Relaxed structures: Cu3PSe4

In Cu3PSe4, one Cu atom in 12 (site 1 of 2) was replaced by Ga or Sn. All runs used one cell of 32 atoms, in which the atoms and the lattice relaxed.

Ga substituting for Cu (site 1 of 2) in Cu3PSe4 (Pmn21), 1 in 12, relaxed in r2SCAN:
32
Lattice="0 -6.6614 -6.4039 0 6.5809 -6.3196 7.9554 -0.0403 -6.3618" pbc="T T T"
Se 6.066 -2.286 -13.508
Se 3.906 0.967 -13.407
Cu 6.021 -4.532 -12.687
P 3.853 -1.228 -12.706
Cu 5.905 2.04 -12.627
Se 3.901 -1.258 -10.385
Se 0 -1.055 -10.395
Se 6.051 -4.492 -10.297
Se 1.905 2.129 -10.255
Se 4.054 5.363 -10.343
Se 6.033 2.121 -10.247
P 0 1.046 -9.584
Cu 3.994 -5.68 -9.481
Cu 1.89 -2.214 -9.516
Cu 5.921 -2.207 -9.517
Cu 2.035 4.414 -9.475
Cu 6.065 4.407 -9.474
Cu 3.961 0.941 -9.439
Se 0 -5.507 -7.31
Se 0 1.24 -7.184
Se 6.011 -2.251 -7.115
Se 1.889 -2.246 -7.146
Se 1.945 4.37 -7.073
Se 4.05 1.007 -7.045
Ga 0 -1.054 -6.371
Cu 0 5.523 -6.38
Cu 1.934 -4.492 -6.325
P 4.102 -1.187 -6.344
Cu 2.051 2.08 -6.265
Se 0 -1.054 -3.893
Se 1.922 2.162 -3.885
P 0 1.168 -3.156

Ga substituting for Cu (site 1 of 2) in Cu3PSe4 (Pmn21), 1 in 12, relaxed in PBEsol:
32
Lattice="0 -6.6171 -6.3652 0 6.5602 -6.3053 7.8325 -0.0285 -6.3353" pbc="T T T"
Se 5.927 -2.268 -13.462
Se 3.874 0.98 -13.388
P 3.823 -1.193 -12.652
Cu 5.898 -4.493 -12.63
Cu 5.812 2.056 -12.538
Se 0 -1.072 -10.377
Se 5.896 -4.439 -10.267
Se 3.865 -1.215 -10.331
Se 3.967 5.374 -10.301
Se 1.937 2.15 -10.237
Se 5.867 2.16 -10.187
P 0 1.054 -9.556
Cu 3.941 -5.611 -9.46
Cu 1.878 -2.165 -9.481
Cu 5.829 -2.196 -9.467
Cu 5.955 4.423 -9.451
Cu 3.891 0.977 -9.43
Cu 2.004 4.393 -9.438
Se 0 -5.461 -7.235
Se 5.907 -2.264 -7.093
Se 1.906 -2.239 -7.126
Se 3.958 1.008 -7.053
Se 0 1.249 -7.11
Se 1.925 4.325 -7.063
Cu 0 5.505 -6.382
Cu 1.935 -4.465 -6.295
P 4.009 -1.165 -6.316
Ga 0 -1.03 -6.299
Cu 2.021 2.084 -6.203
Se 1.966 2.188 -3.852
Se 0 -1.081 -3.84
P 0 1.183 -3.149

Sn substituting for Cu (site 1 of 2) in Cu3PSe4 (Pmn21), 1 in 12, relaxed in r2SCAN:
32
Lattice="0 -6.6025 -6.3833 0 6.5777 -6.3576 8.0852 -0.0124 -6.3705" pbc="T T T"
Se 5.461 -2.394 -13.662
Se 4.033 0.975 -13.495
P 3.864 -1.143 -12.743
Cu 6.042 2.105 -12.655
Cu 6.022 -4.533 -12.59
Se 4.043 -1.201 -10.472
Se 4.042 5.389 -10.46
Se 6.063 2.163 -10.27
Se 6 -4.406 -10.239
Se 0 -1.01 -10.221
Se 2.085 2.184 -10.227
Cu 2.012 -2.131 -9.622
Cu 6.073 4.46 -9.61
Cu 4.017 -5.587 -9.545
Cu 6.06 -2.129 -9.5
Cu 4.068 1.003 -9.532
P 0 1.204 -9.548
Cu 2.026 4.461 -9.487
Se 2.625 -2.382 -7.292
Se 0 -5.246 -7.181
Se 0 1.222 -7.205
Se 6.144 -2.135 -7.074
Se 4.052 0.988 -7.124
Se 1.941 4.455 -7.061
Sn 0 -1.492 -6.493
P 4.221 -1.131 -6.373
Cu 2.043 2.117 -6.285
Cu 0 5.681 -6.256
Cu 2.063 -4.521 -6.219
Se 2.022 2.175 -3.9
Se 0 -0.957 -3.749
P 0 1.27 -3.124

Sn substituting for Cu (site 1 of 2) in Cu3PSe4 (Pmn21), 1 in 12, relaxed in PBEsol:
32
Lattice="0 -6.538 -6.3025 0 6.5485 -6.3134 7.9958 0.0052 -6.3079" pbc="T T T"
Se 5.332 -2.446 -13.53
Se 3.987 1.036 -13.35
P 3.819 -1.094 -12.594
Cu 5.97 2.168 -12.561
Cu 5.974 -4.502 -12.397
Se 3.998 -1.172 -10.314
Se 3.998 5.371 -10.319
Se 5.975 2.209 -10.197
Se 5.957 -4.335 -10.075
Se 0 -0.972 -10.134
Se 2.039 2.208 -10.08
Cu 1.964 -2.073 -9.474
Cu 6.032 4.47 -9.479
Cu 3.954 -5.529 -9.416
Cu 6.026 -2.043 -9.401
Cu 4.041 1.014 -9.422
P 0 1.234 -9.428
Cu 1.97 4.5 -9.407
Se 2.664 -2.452 -7.222
Se 0 -5.168 -7.078
Se 0 1.248 -7.117
Se 6.115 -2.085 -7.009
Se 4.009 1.031 -7.042
Se 1.881 4.458 -7.014
Sn 0 -1.555 -6.658
P 4.177 -1.099 -6.286
Cu 2.026 2.163 -6.253
Cu 0 5.7 -6.219
Cu 2.022 -4.507 -6.089
Se 0 -0.986 -3.877
Se 2.02 2.204 -3.889
P 0 1.232 -3.142

Sn substituting for Cu (site 1 of 2) in Cu3PSe4 (Pmn21), 1 in 12, relaxed in HSE06:
32
Lattice="0 -6.6216 -6.3967 0 6.6 -6.3744 8.168 -0.0108 -6.3856" pbc="T T T"
Se 5.504 -2.381 -13.664
Se 4.068 0.943 -13.515
P 3.897 -1.154 -12.775
Cu 6.098 2.103 -12.684
Cu 6.072 -4.575 -12.611
Se 4.072 -1.239 -10.535
Se 4.096 5.372 -10.524
Se 6.19 2.162 -10.266
Se 6.098 -4.445 -10.236
Se 0 -0.954 -10.226
Se 2.07 2.166 -10.225
Cu 4.043 -5.641 -9.576
Cu 2.02 -2.104 -9.63
Cu 4.125 0.97 -9.565
P 0 1.229 -9.567
Cu 6.148 4.507 -9.619
Cu 6.128 -2.125 -9.536
Cu 2.04 4.485 -9.524
Se 0 -5.207 -7.255
Se 2.664 -2.37 -7.278
Se 0 1.228 -7.247
Se 6.181 -2.114 -7.076
Se 4.1 0.954 -7.129
Se 1.987 4.496 -7.065
Sn 0 -1.467 -6.552
P 4.271 -1.143 -6.39
Cu 2.07 2.114 -6.298
Cu 0 5.756 -6.279
Cu 2.096 -4.564 -6.225
Se 1.978 2.173 -3.881
Se 0 -0.92 -3.783
P 0 1.271 -3.141
